Relaxed structures: Y6C2NTe3

The outermost plane of Te on both faces of a (010) film of Y6C2NTe3 was replaced by S or Se. The film has 24 atoms in its cell. They relaxed, at the in-plane lattice that an earlier step gave it.

A (010) film of Y6C2NTe3, about 11 Å thick ({11-20} on the underlying hexagonal axes), relaxed in PBEsol:
24
Lattice="7.2145 0.0001 0 -1.9642 6.2191 0 0 0 22.425" pbc="T T F"
Te 2.625 3.11 6.047
Y 5.462 1.535 6.634
Y -0.211 4.684 6.634
C 0 0 6.965
N -0.982 3.11 8.178
Te 3.607 0 8.299
Y 0.978 1.506 8.358
Y 4.273 4.713 8.358
Y 5.347 1.668 10.313
Te 2.625 3.11 10.316
Y -0.097 4.551 10.313
C 0 0 10.385
C -0.982 3.11 12.041
Te 3.607 0 12.109
Y 0.885 1.442 12.112
Y 4.365 4.777 12.112
Y 5.255 1.604 14.067
Te 2.625 3.11 14.126
Y -0.005 4.615 14.067
N 0 0 14.247
C -0.982 3.11 15.46
Y 0.771 1.575 15.791
Y 4.48 4.645 15.791
Te 3.607 0 16.378

A (010) film of Y6C2NTe3, about 11 Å thick ({11-20} on the underlying hexagonal axes), with S for the outermost Te, relaxed in PBEsol:
24
Lattice="7.2145 0.0001 0 -1.9642 6.2191 0 0 0 23.3326" pbc="T T F"
S 2.625 3.11 7.006
Y 5.412 1.583 7.104
Y -0.161 4.636 7.104
C 0 0 7.381
N -0.982 3.11 8.615
Y 1.034 1.554 8.718
Y 4.217 4.665 8.718
Te 3.607 0 8.754
Y 5.366 1.654 10.764
Te 2.625 3.11 10.793
Y -0.116 4.565 10.764
C 0 0 10.884
C -0.982 3.11 12.449
Te 3.607 0 12.54
Y 0.867 1.456 12.569
Y 4.384 4.764 12.569
Y 5.199 1.556 14.614
Te 2.625 3.11 14.578
Y 0.052 4.664 14.614
N 0 0 14.718
C -0.982 3.11 15.951
Y 0.821 1.526 16.229
Y 4.43 4.693 16.229
S 3.607 0 16.326

A (010) film of Y6C2NTe3, about 11 Å thick ({11-20} on the underlying hexagonal axes), with Se for the outermost Te, relaxed in PBEsol:
24
Lattice="7.2145 0.0001 0 -1.9642 6.2191 0 0 0 23.3326" pbc="T T F"
Se 2.625 3.11 6.82
Y 5.421 1.569 7.104
Y -0.171 4.65 7.104
C 0 0 7.391
N -0.982 3.11 8.621
Te 3.607 0 8.761
Y 1.004 1.528 8.758
Y 4.246 4.691 8.758
Y 5.356 1.661 10.769
Te 2.625 3.11 10.779
Y -0.106 4.558 10.769
C 0 0 10.86
C -0.982 3.11 12.473
Te 3.607 0 12.553
Y 0.876 1.449 12.563
Y 4.374 4.771 12.563
Y 5.228 1.582 14.575
Te 2.625 3.11 14.572
Y 0.022 4.637 14.575
N 0 0 14.711
C -0.982 3.11 15.941
Y 0.811 1.541 16.229
Y 4.439 4.678 16.229
Se 3.607 0 16.512
